Relaxed structures: Hg5Se2Te3

Films of Hg5Se2Te3 with (100) faces were cut to different thicknesses. Each has the bulk's composition, and bare surfaces. Indices refer to the conventional cell of the ordered crystal (C2). On the cubic axes of the simpler crystal in which Se and Te aren't told apart, (100) is of the type {310}. The in-plane lattice was held at the bulk's, and all atoms relaxed.

The (100) surface of Hg5Se2Te3 (C2), 5.1 Å film, relaxed in PBE (Quantum ESPRESSO) (doubtful: the cells may differ in a second way, such as a distortion that only some of them made, so their differences needn't come from the stated change):
10
Lattice="10.2731 0 0 0 6.513 0 0 0 17.2081" pbc="T T F"
Se 6.398 3.202 6.529
Te 3.296 0.212 7.019
Hg 1.642 2.136 7.895
Hg 6.929 5.096 8.038
Hg 5.139 2.25 8.604
Te 0.003 4.138 8.604
Hg 3.349 5.096 9.17
Hg 8.636 2.136 9.313
Te 6.982 0.212 10.189
Se 3.88 3.202 10.679

The (100) surface of Hg5Se2Te3 (C2), 10.3 Å film, relaxed in PBE (Quantum ESPRESSO) (doubtful: the cells may differ in a second way, such as a distortion that only some of them made, so their differences needn't come from the stated change):
20
Lattice="10.2731 0 0 0 6.513 0 0 0 22.3444" pbc="T T F"
Se 5.824 3.488 6.224
Te 3.218 6.463 7.243
Hg 1.578 2.023 7.645
Hg 6.898 4.96 7.882
Hg 5.43 1.672 8.006
Te 10.152 3.905 8.53
Te 7.28 0.375 9.739
Hg 2.172 5.473 9.739
Se 4.018 3.59 10.556
Hg 9.936 2.248 10.783
Hg 5.481 5.504 11.561
Se 1.126 0.333 11.788
Hg 2.972 2.216 12.605
Te 8.138 3.631 12.605
Te 5.266 0.648 13.815
Hg 9.988 4.928 14.339
Hg 8.52 1.703 14.462
Hg 3.567 5.279 14.699
Te 1.926 3.206 15.101
Se 9.594 0.231 16.121

The (100) surface of Hg5Se2Te3 (C2), 15.4 Å film, relaxed in PBE (Quantum ESPRESSO):
30
Lattice="10.2731 0 0 0 6.513 0 0 0 27.4806" pbc="T T F"
Se 5.856 3.504 6.284
Te 3.242 6.504 7.312
Hg 1.469 1.944 7.723
Hg 6.878 5.125 7.822
Hg 5.168 1.974 8.282
Te 10.079 3.85 8.617
Te 7.217 0.486 9.732
Hg 2.19 5.225 9.665
Se 4.084 3.48 10.559
Hg 9.678 2.103 10.832
Hg 5.977 5.121 11.541
Se 1.148 0.303 11.705
Hg 3.136 1.987 12.62
Te 8.194 3.622 12.746
Te 5.142 0.264 13.74
Hg 0.005 5.35 13.74
Te 2.09 3.622 14.735
Hg 7.148 1.987 14.861
Se 9.136 0.303 15.776
Hg 4.307 5.121 15.94
Hg 0.606 2.103 16.648
Se 6.2 3.48 16.922
Te 3.067 0.486 17.749
Hg 8.094 5.225 17.815
Te 0.204 3.85 18.863
Hg 5.116 1.974 19.199
Hg 3.406 5.125 19.659
Hg 8.815 1.944 19.758
Te 7.041 6.504 20.168
Se 4.427 3.504 21.197

The (100) surface of Hg5Se2Te3 (C2), 20.5 Å film, relaxed in PBE (Quantum ESPRESSO):
40
Lattice="10.2731 0 0 0 6.513 0 0 0 32.6169" pbc="T T F"
Se 5.881 3.515 6.288
Te 3.254 6.506 7.312
Hg 1.488 1.955 7.717
Hg 6.892 5.122 7.85
Hg 5.202 1.957 8.265
Te 10.09 3.853 8.613
Hg 2.186 5.246 9.674
Te 7.218 0.484 9.762
Se 4.093 3.496 10.538
Hg 9.7 2.095 10.819
Hg 5.948 5.136 11.587
Se 1.167 0.309 11.716
Hg 3.179 2.022 12.603
Te 8.183 3.602 12.728
Hg 10.212 5.373 13.72
Te 5.136 0.284 13.781
Te 2.018 3.597 14.7
Hg 7.249 1.916 14.857
Se 9.229 0.307 15.804
Hg 4.14 5.099 15.891
Hg 1.01 1.842 16.726
Se 6.195 3.564 16.813
Hg 8.174 5.173 17.76
Te 3.132 0.341 17.917
Te 0.014 3.541 18.836
Hg 5.211 2.117 18.897
Te 7.24 0.345 19.889
Hg 1.971 5.279 20.014
Se 3.983 3.566 20.901
Hg 9.475 1.879 21.03
Hg 5.723 5.352 21.798
Se 1.057 0.24 22.079
Hg 2.964 1.989 22.943
Te 8.205 3.74 22.855
Te 5.333 0.596 24.004
Hg 10.221 5.213 24.352
Hg 8.531 1.865 24.767
Hg 3.662 5.211 24.9
Te 1.896 3.25 25.305
Se 9.542 0.258 26.328
